Relaxed structures: HfWCGe

In HfWCGe, one C atom in 7 was replaced by B, N or O. All runs used one cell of 28 atoms, in which the atoms and the lattice relaxed.

HfWCGe (R3m), relaxed in r2SCAN:
{"group": "R3m", "cell": {"a": 3.264, "c": 18.98}, "sites": [["C", "3a", 0, 0, 0.7443], ["Ge", "3a", 0, 0, 0.2571], ["Hf", "3a", 0, 0, 0.476], ["W", "3a", 0, 0, 0.0226]]}

B substituting for C in HfWCGe (R3m), 1 in 7, relaxed in r2SCAN:
{"group": "R3", "cell": {"a": 8.645, "c": 19.039}, "sites": [["B", "3a", 0, 0, 0.2557], ["C", "9b", 0.0474, 0.8093, 0.9225], ["C", "9b", 0.1421, 0.4283, 0.2557], ["Ge", "3a", 0, 0, 0.7428], ["Ge", "9b", 0.0506, 0.8121, 0.4095], ["Ge", "9b", 0.1422, 0.426, 0.7429], ["Hf", "3a", 0, 0, 0.5242], ["Hf", "9b", 0.0486, 0.8075, 0.1892], ["Hf", "9b", 0.1425, 0.429, 0.5245], ["W", "3a", 0, 0, 0.978], ["W", "9b", 0.047, 0.8091, 0.6439], ["W", "9b", 0.142, 0.4269, 0.9783]]}

B substituting for C in HfWCGe (R3m), 1 in 7, relaxed in PBEsol:
{"group": "R3", "cell": {"a": 8.516, "c": 19.279}, "sites": [["B", "3a", 0, 0, 0.2559], ["C", "9b", 0.0471, 0.8094, 0.9221], ["C", "9b", 0.1424, 0.4288, 0.2557], ["Ge", "3a", 0, 0, 0.7435], ["Ge", "9b", 0.0507, 0.813, 0.41], ["Ge", "9b", 0.1433, 0.4265, 0.7435], ["Hf", "3a", 0, 0, 0.5243], ["Hf", "9b", 0.0487, 0.8074, 0.1895], ["Hf", "9b", 0.1424, 0.4288, 0.5243], ["W", "3a", 0, 0, 0.9773], ["W", "9b", 0.0469, 0.8086, 0.6434], ["W", "9b", 0.1403, 0.4248, 0.9777]]}

N substituting for C in HfWCGe (R3m), 1 in 7, relaxed in r2SCAN:
{"group": "R3", "cell": {"a": 8.65, "c": 18.879}, "sites": [["C", "9b", 0.0446, 0.2343, 0.4109], ["C", "9b", 0.144, 0.7133, 0.746], ["Ge", "3a", 0, 0, 0.2574], ["Ge", "9b", 0.0479, 0.2313, 0.9236], ["Ge", "9b", 0.1431, 0.7089, 0.257], ["Hf", "3a", 0, 0, 0.476], ["Hf", "9b", 0.0498, 0.2393, 0.1448], ["Hf", "9b", 0.145, 0.7144, 0.4734], ["N", "3a", 0, 0, 0.7417], ["W", "3a", 0, 0, 0.0242], ["W", "9b", 0.05, 0.25, 0.6892], ["W", "9b", 0.1393, 0.7119, 0.022]]}

N substituting for C in HfWCGe (R3m), 1 in 7, relaxed in PBEsol:
{"group": "R3", "cell": {"a": 8.516, "c": 19.137}, "sites": [["C", "9b", 0.0461, 0.2357, 0.4113], ["C", "9b", 0.1435, 0.7138, 0.7453], ["Ge", "3a", 0, 0, 0.2569], ["Ge", "9b", 0.0472, 0.2331, 0.9231], ["Ge", "9b", 0.1401, 0.7092, 0.2562], ["Hf", "3a", 0, 0, 0.4766], ["Hf", "9b", 0.0489, 0.2389, 0.144], ["Hf", "9b", 0.1446, 0.714, 0.4742], ["N", "3a", 0, 0, 0.7421], ["W", "3a", 0, 0, 0.0241], ["W", "9b", 0.0485, 0.2447, 0.6898], ["W", "9b", 0.1414, 0.7132, 0.0229]]}

O substituting for C in HfWCGe (R3m), 1 in 7, relaxed in r2SCAN:
{"group": "R3", "cell": {"a": 8.543, "c": 19.649}, "sites": [["C", "9b", 0.0474, 0.811, 0.9276], ["C", "9b", 0.1451, 0.4305, 0.2582], ["Ge", "3a", 0, 0, 0.748], ["Ge", "9b", 0.0574, 0.8079, 0.4142], ["Ge", "9b", 0.105, 0.3926, 0.7435], ["Hf", "3a", 0, 0, 0.5262], ["Hf", "9b", 0.0447, 0.804, 0.1925], ["Hf", "9b", 0.1395, 0.4299, 0.5311], ["O", "3a", 0, 0, 0.1648], ["W", "3a", 0, 0, 0.9842], ["W", "9b", 0.0423, 0.8032, 0.6457], ["W", "9b", 0.1502, 0.4422, 0.9796]]}

O substituting for C in HfWCGe (R3m), 1 in 7, relaxed in PBEsol:
{"group": "R3", "cell": {"a": 8.441, "c": 19.759}, "sites": [["C", "9b", 0.0476, 0.8109, 0.9276], ["C", "9b", 0.1444, 0.4299, 0.2583], ["Ge", "3a", 0, 0, 0.7487], ["Ge", "9b", 0.055, 0.8094, 0.4144], ["Ge", "9b", 0.1061, 0.3941, 0.7441], ["Hf", "3a", 0, 0, 0.5268], ["Hf", "9b", 0.0451, 0.8031, 0.1925], ["Hf", "9b", 0.1399, 0.4299, 0.5307], ["O", "3a", 0, 0, 0.163], ["W", "3a", 0, 0, 0.9837], ["W", "9b", 0.0428, 0.8046, 0.6459], ["W", "9b", 0.1495, 0.4416, 0.9791]]}
